Relaxed structures: LiBi

In LiBi, a fraction x of the Bi atoms was replaced by Mg. Every composition used one cell of 8 atoms with 4 of these sites, and the atoms and the lattice relaxed.

LiBi (P4/mmm), relaxed in RPBE (VASP):
{"group": "P4/mmm", "cell": {"a": 3.39, "c": 4.333}, "sites": [["Bi", "1a", 0, 0, 0], ["Li", "1d", 0.5, 0.5, 0.5]]}

LiBi (P4/mmm), relaxed in r2SCAN (our DFT code):
{"group": "P4/mmm", "cell": {"a": 3.333, "c": 4.3}, "sites": [["Bi", "1a", 0, 0, 0], ["Li", "1d", 0.5, 0.5, 0.5]]}

LiBi (P4/mmm), relaxed in PBEsol (SIESTA):
{"group": "P4/mmm", "cell": {"a": 3.335, "c": 4.237}, "sites": [["Bi", "1a", 0, 0, 0], ["Li", "1d", 0.5, 0.5, 0.5]]}

Li4MgBi3 (I4/mmm), relaxed in RPBE (VASP):
{"group": "I4/mmm", "cell": {"a": 6.626, "c": 8.759}, "sites": [["Bi", "2b", 0, 0, 0.5], ["Bi", "4c", 0, 0.5, 0], ["Li", "8f", 0.25, 0.25, 0.25], ["Mg", "2a", 0, 0, 0]]}

Li4MgBi3 (I4/mmm), relaxed in r2SCAN (our DFT code):
{"group": "I4/mmm", "cell": {"a": 6.468, "c": 8.764}, "sites": [["Bi", "2b", 0, 0, 0.5], ["Bi", "4c", 0, 0.5, 0], ["Li", "8f", 0.25, 0.25, 0.25], ["Mg", "2a", 0, 0, 0]]}

Li2MgBi (P4/mmm), relaxed in PBE (our DFT code):
{"group": "P4/mmm", "cell": {"a": 4.379, "c": 4.439}, "sites": [["Bi", "1a", 0, 0, 0], ["Li", "2e", 0, 0.5, 0.5], ["Mg", "1c", 0.5, 0.5, 0]]}

Li2MgBi (P4/mmm), relaxed in RPBE (VASP):
{"group": "P4/mmm", "cell": {"a": 4.433, "c": 4.507}, "sites": [["Bi", "1a", 0, 0, 0], ["Li", "2e", 0, 0.5, 0.5], ["Mg", "1c", 0.5, 0.5, 0]]}

Li2MgBi (P4/mmm), relaxed in r2SCAN (our DFT code):
{"group": "P4/mmm", "cell": {"a": 4.341, "c": 4.447}, "sites": [["Bi", "1a", 0, 0, 0], ["Li", "2e", 0, 0.5, 0.5], ["Mg", "1c", 0.5, 0.5, 0]]}

Li2MgBi (P4/mmm), relaxed in PBEsol (SIESTA):
{"group": "P4/mmm", "cell": {"a": 4.356, "c": 4.418}, "sites": [["Bi", "1a", 0, 0, 0], ["Li", "2e", 0, 0.5, 0.5], ["Mg", "1c", 0.5, 0.5, 0]]}

Li4Mg3Bi (Im-3m), relaxed in RPBE (VASP):
{"group": "Im-3m", "cell": {"a": 6.985}, "sites": [["Bi", "2a", 0, 0, 0], ["Li", "8c", 0.25, 0.25, 0.25], ["Mg", "6b", 0, 0, 0.5]]}

Li4Mg3Bi (Im-3m), relaxed in r2SCAN (our DFT code):
{"group": "Im-3m", "cell": {"a": 6.871}, "sites": [["Bi", "2a", 0, 0, 0], ["Li", "8c", 0.25, 0.25, 0.25], ["Mg", "6b", 0, 0, 0.5]]}

Li4Mg3Bi (Im-3m), relaxed in PBEsol (SIESTA):
{"group": "Im-3m", "cell": {"a": 6.853}, "sites": [["Bi", "2a", 0, 0, 0], ["Li", "8c", 0.25, 0.25, 0.25], ["Mg", "6b", 0, 0, 0.5]]}

LiMg (Pm-3m), relaxed in PBE (our DFT code):
{"group": "Pm-3m", "cell": {"a": 3.431}, "sites": [["Li", "1b", 0.5, 0.5, 0.5], ["Mg", "1a", 0, 0, 0]]}

LiMg (Pm-3m), relaxed in RPBE (VASP):
{"group": "Pm-3m", "cell": {"a": 3.474}, "sites": [["Li", "1b", 0.5, 0.5, 0.5], ["Mg", "1a", 0, 0, 0]]}
